Relaxed structures: NaScTi2O6

In NaScTi2O6, a fraction x of the Ti atoms was replaced by Sn. Every composition used one cell of 20 atoms with 4 of these sites, and the atoms and the lattice relaxed.

NaScTi2O6 (R3), relaxed in r2SCAN (VASP):
{"group": "R3", "cell": {"a": 5.256, "c": 13.719}, "sites": [["Na", "3a", 0, 0, 0.9877], ["O", "9b", 0.0003, 0.3773, 0.4547], ["O", "9b", 0.0942, 0.7472, 0.2834], ["Sc", "3a", 0, 0, 0.505], ["Ti", "3a", 0, 0, 0.2195], ["Ti", "3a", 0, 0, 0.722]]}

Na2Sc2Ti3SnO12 (R3), relaxed in PBEsol (VASP):
{"group": "R3", "cell": {"a": 5.307, "c": 27.379}, "sites": [["Na", "3a", 0, 0, 0.003], ["Na", "3a", 0, 0, 0.5119], ["O", "9b", 0.0028, 0.6258, 0.2711], ["O", "9b", 0.0035, 0.6284, 0.7736], ["O", "9b", 0.0884, 0.3655, 0.3573], ["O", "9b", 0.1008, 0.3475, 0.858], ["Sc", "3a", 0, 0, 0.2478], ["Sc", "3a", 0, 0, 0.7458], ["Sn", "3a", 0, 0, 0.3927], ["Ti", "3a", 0, 0, 0.1405], ["Ti", "3a", 0, 0, 0.639], ["Ti", "3a", 0, 0, 0.8904]]}

NaScTiSnO6 (R3), relaxed in r2SCAN (VASP):
{"group": "R3", "cell": {"a": 5.31, "c": 14.118}, "sites": [["Na", "3a", 0, 0, 0.0072], ["O", "9b", 0.0109, 0.5921, 0.0515], ["O", "9b", 0.0166, 0.3741, 0.5434], ["Sc", "3a", 0, 0, 0.4946], ["Sn", "3a", 0, 0, 0.2819], ["Ti", "3a", 0, 0, 0.7826]]}

NaScTiSnO6 (R3), relaxed in PBEsol (VASP):
{"group": "R3", "cell": {"a": 5.303, "c": 14.117}, "sites": [["Na", "3a", 0, 0, 0.9908], ["O", "9b", 0.0398, 0.3509, 0.7904], ["O", "9b", 0.0878, 0.7438, 0.2816], ["Sc", "3a", 0, 0, 0.5059], ["Sn", "3a", 0, 0, 0.7188], ["Ti", "3a", 0, 0, 0.2174]]}

Na2Sc2TiSn3O12 (R3), relaxed in PBEsol (VASP):
{"group": "R3", "cell": {"a": 5.367, "c": 28.338}, "sites": [["Na", "3a", 0, 0, 0.4915], ["Na", "3a", 0, 0, 0.9993], ["O", "9b", 0.0106, 0.4239, 0.4742], ["O", "9b", 0.0145, 0.6434, 0.7297], ["O", "9b", 0.0146, 0.6472, 0.2271], ["O", "9b", 0.0298, 0.4102, 0.9745], ["Sc", "3a", 0, 0, 0.2541], ["Sc", "3a", 0, 0, 0.7531], ["Sn", "3a", 0, 0, 0.3598], ["Sn", "3a", 0, 0, 0.6073], ["Sn", "3a", 0, 0, 0.8587], ["Ti", "3a", 0, 0, 0.109]]}

NaScSn2O6 (R3), relaxed in r2SCAN (VASP):
{"group": "R3", "cell": {"a": 5.43, "c": 14.193}, "sites": [["Na", "3a", 0, 0, 0.9926], ["O", "9b", 0.0346, 0.3451, 0.7894], ["O", "9b", 0.0799, 0.7184, 0.2826], ["Sc", "3a", 0, 0, 0.5079], ["Sn", "3a", 0, 0, 0.2148], ["Sn", "3a", 0, 0, 0.7176]]}
